Crystal record: Mg3RuPd2InGe2 (Amm2)

This crystal was modelled from Mg3RuPd2Sn3 (P-62m) by replacing Sn by Ge, then replacing 33.3% of the Ge by In in an ordered pattern.

Structure relaxed by r2SCAN in our DFT code. Relaxed separately: the hybrid HSE06 (our DFT code) and the machine-learned potential PET-OMat-S.

Computing times, on virtual CPUs of a shared AMD EPYC server
Method | k-points | One run
r2SCAN (our DFT code) | 6×6×11 | 2.1 min on 1 CPU
rSCAN (GPAW) | 6×6×11 | not given
HISS (our DFT code) | 6×6×10 | 91 s on 8 CPUs
HSE06 (our DFT code) | 6×6×10 | 2.2 min on 8 CPUs
PET-OMat-S | n/a | under 1 s on 1 CPU
One run is the wall time to compute the 9-atom cell from scratch, at fixed geometry with those k-points, plus any analysis of its bands, orbitals and charges, which differs between methods.

HSE06 tends to make a metal's bands too wide and its moments too large, so a GGA is often nearer to measurement. The density of states is a broadened average over interpolated bands, and can be 20% or more from the value at the Fermi level itself.

Formation energy (eV/atom): r2SCAN gives −0.433, HSE06 gives −0.521, PET-OMat-S gives −0.432
Volume per atom (Å³): r2SCAN gives 16.83, HSE06 gives 16.80, PET-OMat-S gives 17.26
Bulk modulus (GPa): r2SCAN gives 105, HSE06 gives 105, PET-OMat-S gives 92
Density of states within 0.4 eV of E_F (states/eV per atom): r2SCAN gives 0.38, HSE06 gives 0.34

It has no band gap in r2SCAN. It has none in HISS or HSE06 either.

At 0 K, PBEsol in our DFT code finds no imaginary vibration at the zone centre, though PET-OMat-S finds it unstable, with imaginary vibration in a supercell of 36 atoms (down to 29i cm⁻¹). Its r2SCAN energy of mixing from Mg3RuPd2Ge3 and Mg3RuPd2In3 in the P-62m structure is −5 meV/atom.

data_Mg3RuPd2InGe2
_symmetry_space_group_name_H-M 'Amm2'
_symmetry_Int_Tables_number 38
_cell_length_a 3.231
_cell_length_b 12.655
_cell_length_c 7.41
_cell_angle_alpha 90
_cell_angle_beta 90
_cell_angle_gamma 90
loop_
_atom_site_label
_atom_site_fract_x
_atom_site_fract_y
_atom_site_fract_z
Mg1 0 0 0.383
Mg2 0 0.3041 0.3063
Ru1 0 0 0.0206
Pd1 0.5 0.1725 0.4929
In1 0.5 0 0.7193
Ge1 0.5 0.1372 0.1394